Relaxed structures: HfZrCN

One point defect at a time was put into HfZrCN: C vacancy (site 2 of 3); Hf-on-Zr antisite (site 2 of 3); Zr-on-Hf antisite (site 1 of 3). The perfect cell has 36 atoms. Its lattice was held, and the atoms relaxed.

A neutral C vacancy (site 2 of 3) in HfZrCN (P3m1), 36-atom cell, relaxed in r2SCAN:
{"group": "P31m", "cell": {"a": 5.662, "c": 16.007}, "sites": [["C", "1a", 0, 0, 0.0067], ["C", "2b", "1/3", "2/3", 0.0071], ["C", "2b", "1/3", "2/3", 0.5014], ["C", "3c", 0, 0.6676, 0.8312], ["Hf", "1a", 0, 0, 0.2542], ["Hf", "2b", "1/3", "2/3", 0.2512], ["Hf", "3c", 0, 0.6477, 0.5828], ["Hf", "3c", 0, 0.6669, 0.0829], ["N", "3c", 0, 0.3315, 0.1714], ["N", "3c", 0, 0.3342, 0.662], ["N", "3c", 0, 0.6644, 0.327], ["Zr", "1a", 0, 0, 0.749], ["Zr", "2b", "1/3", "2/3", 0.7518], ["Zr", "3c", 0, 0.3329, 0.9177], ["Zr", "3c", 0, 0.3455, 0.4139]]}

A neutral C vacancy (site 2 of 3) in HfZrCN (P3m1), 36-atom cell, relaxed in PBEsol:
{"group": "P31m", "cell": {"a": 5.623, "c": 15.883}, "sites": [["C", "1a", 0, 0, 0.0059], ["C", "2b", "1/3", "2/3", 0.0062], ["C", "2b", "1/3", "2/3", 0.5009], ["C", "3c", 0, 0.6676, 0.8315], ["Hf", "1a", 0, 0, 0.2539], ["Hf", "2b", "1/3", "2/3", 0.2509], ["Hf", "3c", 0, 0.6485, 0.5832], ["Hf", "3c", 0, 0.6668, 0.0837], ["N", "3c", 0, 0.3315, 0.1707], ["N", "3c", 0, 0.3342, 0.6623], ["N", "3c", 0, 0.6651, 0.3286], ["Zr", "1a", 0, 0, 0.7483], ["Zr", "2b", "1/3", "2/3", 0.7511], ["Zr", "3c", 0, 0.3329, 0.9177], ["Zr", "3c", 0, 0.3469, 0.4134]]}

A neutral Hf-on-Zr antisite (site 2 of 3) in HfZrCN (P3m1), 36-atom cell, relaxed in r2SCAN:
{"group": "P31m", "cell": {"a": 5.662, "c": 16.007}, "sites": [["C", "1a", 0, 0, 0.0065], ["C", "1a", 0, 0, 0.501], ["C", "2b", "1/3", "2/3", 0.0065], ["C", "2b", "1/3", "2/3", 0.5011], ["C", "3c", 0, 0.6686, 0.8302], ["Hf", "1a", 0, 0, 0.2516], ["Hf", "1a", 0, 0, 0.7512], ["Hf", "2b", "1/3", "2/3", 0.2516], ["Hf", "3c", 0, 0.6668, 0.0827], ["Hf", "3c", 0, 0.6669, 0.58], ["N", "3c", 0, 0.3298, 0.664], ["N", "3c", 0, 0.3333, 0.1715], ["N", "3c", 0, 0.6666, 0.3266], ["Zr", "2b", "1/3", "2/3", 0.7512], ["Zr", "3c", 0, 0.3332, 0.4166], ["Zr", "3c", 0, 0.3335, 0.918]]}

A neutral Hf-on-Zr antisite (site 2 of 3) in HfZrCN (P3m1), 36-atom cell, relaxed in PBEsol:
{"group": "P31m", "cell": {"a": 5.623, "c": 15.883}, "sites": [["C", "1a", 0, 0, 0.0057], ["C", "1a", 0, 0, 0.5006], ["C", "2b", "1/3", "2/3", 0.0057], ["C", "2b", "1/3", "2/3", 0.5007], ["C", "3c", 0, 0.6683, 0.8306], ["Hf", "1a", 0, 0, 0.2513], ["Hf", "1a", 0, 0, 0.7507], ["Hf", "2b", "1/3", "2/3", 0.2513], ["Hf", "3c", 0, 0.6668, 0.5806], ["Hf", "3c", 0, 0.6668, 0.0834], ["N", "3c", 0, 0.3302, 0.6642], ["N", "3c", 0, 0.3333, 0.1709], ["N", "3c", 0, 0.6666, 0.3278], ["Zr", "2b", "1/3", "2/3", 0.7506], ["Zr", "3c", 0, 0.3332, 0.4162], ["Zr", "3c", 0, 0.3335, 0.9179]]}

A neutral Zr-on-Hf antisite (site 1 of 3) in HfZrCN (P3m1), 36-atom cell, relaxed in r2SCAN:
{"group": "P31m", "cell": {"a": 5.662, "c": 16.007}, "sites": [["C", "1a", 0, 0, 0.8306], ["C", "2b", "1/3", "2/3", 0.8306], ["C", "3c", 0, 0.3333, 0.5007], ["C", "3c", 0, 0.3357, 0.006], ["Hf", "1a", 0, 0, 0.5798], ["Hf", "2b", "1/3", "2/3", 0.0828], ["Hf", "2b", "1/3", "2/3", 0.5799], ["Hf", "3c", 0, 0.3341, 0.2517], ["N", "1a", 0, 0, 0.3268], ["N", "2b", "1/3", "2/3", 0.3271], ["N", "3c", 0, 0.6627, 0.1724], ["N", "3c", 0, 0.6666, 0.6631], ["Zr", "1a", 0, 0, 0.0835], ["Zr", "3c", 0, 0.3335, 0.7509], ["Zr", "3c", 0, 0.666, 0.4166], ["Zr", "3c", 0, 0.6669, 0.918]]}

A neutral Zr-on-Hf antisite (site 1 of 3) in HfZrCN (P3m1), 36-atom cell, relaxed in PBEsol:
{"group": "P31m", "cell": {"a": 5.623, "c": 15.883}, "sites": [["C", "1a", 0, 0, 0.831], ["C", "2b", "1/3", "2/3", 0.831], ["C", "3c", 0, 0.3333, 0.5004], ["C", "3c", 0, 0.3353, 0.0053], ["Hf", "1a", 0, 0, 0.5803], ["Hf", "2b", "1/3", "2/3", 0.0835], ["Hf", "2b", "1/3", "2/3", 0.5804], ["Hf", "3c", 0, 0.3338, 0.2514], ["N", "1a", 0, 0, 0.328], ["N", "2b", "1/3", "2/3", 0.3282], ["N", "3c", 0, 0.6632, 0.1716], ["N", "3c", 0, 0.6666, 0.6635], ["Zr", "1a", 0, 0, 0.0842], ["Zr", "3c", 0, 0.3335, 0.7504], ["Zr", "3c", 0, 0.6661, 0.4162], ["Zr", "3c", 0, 0.6669, 0.918]]}
